Relaxed structures: BiSbSeTe2

In BiSbSeTe2, every Bi atom was replaced by Sc or As. Each began in the structure of BiSbSeTe2, and the atoms and the lattice relaxed within its symmetry.

BiSbSeTe2 (Cm), unstable to distortion according to a learned potential, relaxed in PBE+D3(BJ) (VASP):
{"group": "Cm", "cell": {"a": 15.192, "b": 4.186, "c": 9.443, "beta": 93.92}, "sites": [["Bi", "2a", 0.278, 0.5, 0.8024], ["Bi", "2a", 0.4749, 0.5, 0.1922], ["Sb", "2a", 0.0211, 0, 0.7852], ["Sb", "2a", 0.2302, 0, 0.2025], ["Se", "2a", 0.3548, 0, 0.0131], ["Se", "2a", 0.4368, 0, 0.6432], ["Te", "2a", 0.0694, 0.5, 0.3677], ["Te", "2a", 0.1325, 0.5, 0.9952], ["Te", "2a", 0.1747, 0, 0.6184], ["Te", "2a", 0.3274, 0.5, 0.38]]}
